Relaxed structures: GeBi2Sb2Te7

One point defect at a time was put into GeBi2Sb2Te7: Te-on-Bi antisite; Te interstitial. The perfect cell has 36 atoms. Its lattice was held, and the atoms relaxed.

GeBi2Sb2Te7 (P-3m1), relaxed in rev-vdW-DF2 (VASP):
{"group": "P-3m1", "cell": {"a": 4.346, "c": 23.834}, "sites": [["Bi", "2d", "1/3", "2/3", 0.3415], ["Ge", "1b", 0, 0, 0.5], ["Sb", "2d", "1/3", "2/3", 0.0827], ["Te", "1a", 0, 0, 0], ["Te", "2c", 0, 0, 0.2665], ["Te", "2d", "1/3", "2/3", 0.5701], ["Te", "2d", "1/3", "2/3", 0.8453]]}

A neutral Te-on-Bi antisite in GeBi2Sb2Te7 (P-3m1), 36-atom cell, spin-polarized, relaxed in rev-vdW-DF2 (VASP):
{"group": "P31m", "cell": {"a": 7.527, "c": 23.834}, "sites": [["Bi", "2b", "1/3", "2/3", 0.3406], ["Bi", "3c", 0, 0.3322, 0.6565], ["Ge", "3c", 0, 0.6638, 0.4974], ["Sb", "1a", 0, 0, 0.0861], ["Sb", "2b", "1/3", "2/3", 0.0853], ["Sb", "3c", 0, 0.3333, 0.9197], ["Te", "1a", 0, 0, 0.341], ["Te", "1a", 0, 0, 0.5677], ["Te", "1a", 0, 0, 0.8483], ["Te", "2b", "1/3", "2/3", 0.567], ["Te", "2b", "1/3", "2/3", 0.8479], ["Te", "3c", 0, 0.3331, 0.4272], ["Te", "3c", 0, 0.3378, 0.1581], ["Te", "3c", 0, 0.6671, 0.7314], ["Te", "3c", 0, 0.6674, 0.0028], ["Te", "3c", 0, 0.6693, 0.2654]]}

A neutral Te interstitial in GeBi2Sb2Te7 (P-3m1), 36-atom cell, relaxed in rev-vdW-DF2 (VASP):
37
Lattice="0 -7.5271 0 -6.5187 -3.7636 0 0 0 -23.8344" pbc="T T T"
Sb -0.178 -5.132 -22.23
Sb -2.344 -1.449 -22.214
Sb -4.734 -5.022 -22.135
Te -0.271 -2.724 -20.49
Te -4.523 -9.78 -20.448
Te -1.394 -7.06 -20.161
Te -3.241 -5.026 -19.704
Te -4.247 -7.457 -17.217
Te -6.352 -3.704 -17.128
Te -2 -3.59 -17.065
Bi -6.335 -8.704 -15.392
Bi -2.06 -8.631 -15.371
Bi -4.192 -4.949 -15.402
Te -4.249 -9.97 -13.343
Te -6.442 -6.193 -13.35
Te -2.086 -6.17 -13.308
Ge -6.443 -11.221 -11.732
Ge -4.272 -7.446 -11.727
Ge -2.077 -3.68 -11.739
Te -6.48 -8.719 -10.107
Te -2.137 -8.715 -10.107
Te -4.325 -4.944 -10.102
Bi -4.336 -9.983 -8.064
Bi -6.507 -6.221 -8.075
Bi -2.172 -6.217 -8.068
Te -4.358 -7.471 -6.3
Te -0.019 -7.473 -6.318
Te -2.186 -3.721 -6.306
Te -2.325 -8.822 -3.874
Te -4.554 -5.029 -3.854
Te -0.142 -5.043 -3.87
Sb -4.534 -10.084 -2.165
Sb -2.356 -6.328 -2.229
Sb -0.195 -2.565 -2.177
Te -0.226 -7.537 -0.364
Te -2.414 -3.894 -0.25
Te -4.524 -7.504 -0.195
